BaCa2Zn2Cd2 (R-3m)

This crystal was modelled from BaCa2Zn2In2 (R-3m) by replacing In by Cd.

The geometry is from r2SCAN (our DFT code, 500 eV cutoff) under symmetry constraints. Single-point runs followed with the hybrid HSE06 (our DFT code). Values from PBEsol (our DFT code) and the machine-learned potential PET-MAD-S 1.6 follow a separate relaxation.

Computing times, on virtual CPUs of a shared AMD EPYC server
Method | k-points | One run
r2SCAN (our DFT code) | 9×9×9 | 1.8 min on 1 CPU
r2SCAN (VASP) | 9×9×9 | not given
PBEsol (our DFT code) | 9×9×9 | 60 s on 1 CPU
r2SCAN+SOC (our DFT code) | 9×9×9 | 66 s on 4 CPUs
HSE06 (our DFT code) | 9×9×9 | 50 s on 16 CPUs
HSEsol (our DFT code) | 9×9×9 | 49 s on 16 CPUs
PET-MAD-S 1.6 | n/a | under 1 s on 1 CPU
One run is the wall time to compute the 7-atom cell from scratch, at fixed geometry with those k-points, plus any analysis of its bands, orbitals and charges, which differs between methods.

HSE06 tends to make a metal's bands too wide and its moments too large, so a GGA is often nearer to measurement. The density of states is a broadened average over interpolated bands, and can be 20% or more from the value at the Fermi level itself.

The crystal is trigonal (R-3m). Its primitive cell in POSCAR format:
BaCa2Zn2Cd2
1.0
2.3873 4.135 0
-2.3873 4.135 0
0 -2.7566 10.6627
Ca Zn Cd Ba
2 2 2 1
Direct
0.1265 0.1265 0.3796
0.8735 0.8735 0.6204
0.4109 0.4109 0.2328
0.5891 0.5891 0.7672
0.2556 0.2556 0.7667
0.7444 0.7444 0.2333
0 0 0

Property | r2SCAN | HSE06 | PBEsol | PET-MAD-S 1.6
Formation energy (eV/atom) | −0.242 | n/a | −0.206 | −0.251
Volume per atom (Å³) | 30.07 | n/a | 28.69 | 30.27
Bulk modulus (GPa) | n/a | n/a | n/a | 29
Density of states within 0.4 eV of E_F (states/eV per atom) | 0.73 | 0.66 | 0.78 | n/a

It has no band gap in r2SCAN. It has none in HSE06 or HSEsol either.

At 0 K, PET-MAD-S 1.6 finds no imaginary vibration in a supercell of 28 atoms.